Relaxed structures: InGeTe2

Biaxial strain was applied to InGeTe2 in the (0001) plane. Positive strain is tensile. Indices refer to the conventional cell of the ordered crystal (R-3m). The atoms and the rest of the lattice relaxed, so that the only stress is the imposed one.

InGeTe2 (R-3m), relaxed in PBEsol (our DFT code):
{"group": "R-3m", "cell": {"a": 4.267, "c": 20.847}, "sites": [["Ge", "3b", 0, 0, 0.5], ["In", "3a", 0, 0, 0], ["Te", "6c", 0, 0, 0.2454]]}

InGeTe2 (R-3m), relaxed in BEEF-vdW (VASP):
{"group": "R-3m", "cell": {"a": 4.398, "c": 21.615}, "sites": [["Ge", "3b", 0, 0, 0.5], ["In", "3a", 0, 0, 0], ["Te", "6c", 0, 0, 0.2451]]}

InGeTe2 (R-3m), relaxed in HSE06 (our DFT code):
{"group": "R-3m", "cell": {"a": 4.313, "c": 20.913}, "sites": [["Ge", "3b", 0, 0, 0.5], ["In", "3a", 0, 0, 0], ["Te", "6c", 0, 0, 0.2457]]}

InGeTe2 (R-3m), relaxed in rev-vdW-DF2 (CP2K):
{"group": "R-3m", "cell": {"a": 4.37, "c": 21.433}, "sites": [["Ge", "3b", 0, 0, 0.5], ["In", "3a", 0, 0, 0], ["Te", "6c", 0, 0, 0.2463]]}

InGeTe2 (R-3m), -1.5% biaxial strain in the (0001) plane, relaxed in PBEsol (our DFT code):
{"group": "R-3m", "cell": {"a": 4.203, "c": 21.241}, "sites": [["Ge", "3b", 0, 0, 0.5], ["In", "3a", 0, 0, 0], ["Te", "6c", 0, 0, 0.2456]]}

InGeTe2 (R-3m), -1.5% biaxial strain in the (0001) plane, relaxed in BEEF-vdW (VASP):
{"group": "R-3m", "cell": {"a": 4.332, "c": 21.952}, "sites": [["Ge", "3b", 0, 0, 0.5], ["In", "3a", 0, 0, 0], ["Te", "6c", 0, 0, 0.2452]]}

InGeTe2 (R-3m), -1.5% biaxial strain in the (0001) plane, relaxed in r2SCAN (our DFT code):
{"group": "R-3m", "cell": {"a": 4.243, "c": 21.486}, "sites": [["Ge", "3b", 0, 0, 0.5], ["In", "3a", 0, 0, 0], ["Te", "6c", 0, 0, 0.2461]]}

InGeTe2 (R-3m), -1.5% biaxial strain in the (0001) plane, relaxed in HSE06 (our DFT code):
{"group": "R-3m", "cell": {"a": 4.248, "c": 21.261}, "sites": [["Ge", "3b", 0, 0, 0.5], ["In", "3a", 0, 0, 0], ["Te", "6c", 0, 0, 0.2459]]}

InGeTe2 (R-3m), -1.5% biaxial strain in the (0001) plane, relaxed in rev-vdW-DF2 (CP2K):
{"group": "R-3m", "cell": {"a": 4.303, "c": 21.803}, "sites": [["Ge", "3b", 0, 0, 0.5], ["In", "3a", 0, 0, 0], ["Te", "6c", 0, 0, 0.2463]]}

InGeTe2 (R-3m), +1.5% biaxial strain in the (0001) plane, relaxed in PBEsol (our DFT code):
{"group": "R-3m", "cell": {"a": 4.331, "c": 20.444}, "sites": [["Ge", "3b", 0, 0, 0.5], ["In", "3a", 0, 0, 0], ["Te", "6c", 0, 0, 0.2452]]}

InGeTe2 (R-3m), +1.5% biaxial strain in the (0001) plane, relaxed in BEEF-vdW (VASP):
{"group": "R-3m", "cell": {"a": 4.464, "c": 21.254}, "sites": [["Ge", "3b", 0, 0, 0.5], ["In", "3a", 0, 0, 0], ["Te", "6c", 0, 0, 0.2449]]}

InGeTe2 (R-3m), +1.5% biaxial strain in the (0001) plane, relaxed in r2SCAN (our DFT code):
{"group": "R-3m", "cell": {"a": 4.373, "c": 20.81}, "sites": [["Ge", "3b", 0, 0, 0.5], ["In", "3a", 0, 0, 0], ["Te", "6c", 0, 0, 0.2459]]}

InGeTe2 (R-3m), +1.5% biaxial strain in the (0001) plane, relaxed in HSE06 (our DFT code):
{"group": "R-3m", "cell": {"a": 4.378, "c": 20.564}, "sites": [["Ge", "3b", 0, 0, 0.5], ["In", "3a", 0, 0, 0], ["Te", "6c", 0, 0, 0.2455]]}

InGeTe2 (R-3m), +1.5% biaxial strain in the (0001) plane, relaxed in rev-vdW-DF2 (CP2K):
{"group": "R-3m", "cell": {"a": 4.434, "c": 21.061}, "sites": [["Ge", "3b", 0, 0, 0.5], ["In", "3a", 0, 0, 0], ["Te", "6c", 0, 0, 0.2461]]}

InGeTe2 (R-3m), +3% biaxial strain in the (0001) plane, relaxed in PBEsol (our DFT code):
{"group": "R-3m", "cell": {"a": 4.395, "c": 20.058}, "sites": [["Ge", "3b", 0, 0, 0.5], ["In", "3a", 0, 0, 0], ["Te", "6c", 0, 0, 0.2451]]}

InGeTe2 (R-3m), +3% biaxial strain in the (0001) plane, relaxed in BEEF-vdW (VASP):
{"group": "R-3m", "cell": {"a": 4.53, "c": 20.897}, "sites": [["Ge", "3b", 0, 0, 0.5], ["In", "3a", 0, 0, 0], ["Te", "6c", 0, 0, 0.2447]]}

InGeTe2 (R-3m), +3% biaxial strain in the (0001) plane, relaxed in r2SCAN (our DFT code):
{"group": "R-3m", "cell": {"a": 4.437, "c": 20.461}, "sites": [["Ge", "3b", 0, 0, 0.5], ["In", "3a", 0, 0, 0], ["Te", "6c", 0, 0, 0.2457]]}

InGeTe2 (R-3m), +3% biaxial strain in the (0001) plane, relaxed in HSE06 (our DFT code):
{"group": "R-3m", "cell": {"a": 4.443, "c": 20.247}, "sites": [["Ge", "3b", 0, 0, 0.5], ["In", "3a", 0, 0, 0], ["Te", "6c", 0, 0, 0.2454]]}

InGeTe2 (R-3m), +3% biaxial strain in the (0001) plane, relaxed in rev-vdW-DF2 (CP2K):
{"group": "R-3m", "cell": {"a": 4.5, "c": 20.687}, "sites": [["Ge", "3b", 0, 0, 0.5], ["In", "3a", 0, 0, 0], ["Te", "6c", 0, 0, 0.246]]}

InGeTe2 (R-3m), +3% biaxial strain in the (0001) plane, other dimensions held, relaxed in PBEsol (our DFT code):
{"group": "R-3m", "cell": {"a": 4.395, "c": 20.847}, "sites": [["Ge", "3b", 0, 0, 0.5], ["In", "3a", 0, 0, 0], ["Te", "6c", 0, 0, 0.245]]}

InGeTe2 (R-3m), +3% biaxial strain in the (0001) plane, other dimensions held, relaxed in BEEF-vdW (VASP):
{"group": "R-3m", "cell": {"a": 4.53, "c": 21.617}, "sites": [["Ge", "3b", 0, 0, 0.5], ["In", "3a", 0, 0, 0], ["Te", "6c", 0, 0, 0.2445]]}

InGeTe2 (R-3m), +3% biaxial strain in the (0001) plane, other dimensions held, relaxed in r2SCAN (our DFT code):
{"group": "R-3m", "cell": {"a": 4.437, "c": 21.158}, "sites": [["Ge", "3b", 0, 0, 0.5], ["In", "3a", 0, 0, 0], ["Te", "6c", 0, 0, 0.2457]]}

InGeTe2 (R-3m), +3% biaxial strain in the (0001) plane, other dimensions held, relaxed in HSE06 (our DFT code):
{"group": "R-3m", "cell": {"a": 4.443, "c": 20.914}, "sites": [["Ge", "3b", 0, 0, 0.5], ["In", "3a", 0, 0, 0], ["Te", "6c", 0, 0, 0.2453]]}

InGeTe2 (R-3m), +3% biaxial strain in the (0001) plane, other dimensions held, relaxed in rev-vdW-DF2 (CP2K):
{"group": "R-3m", "cell": {"a": 4.5, "c": 21.438}, "sites": [["Ge", "3b", 0, 0, 0.5], ["In", "3a", 0, 0, 0], ["Te", "6c", 0, 0, 0.2458]]}
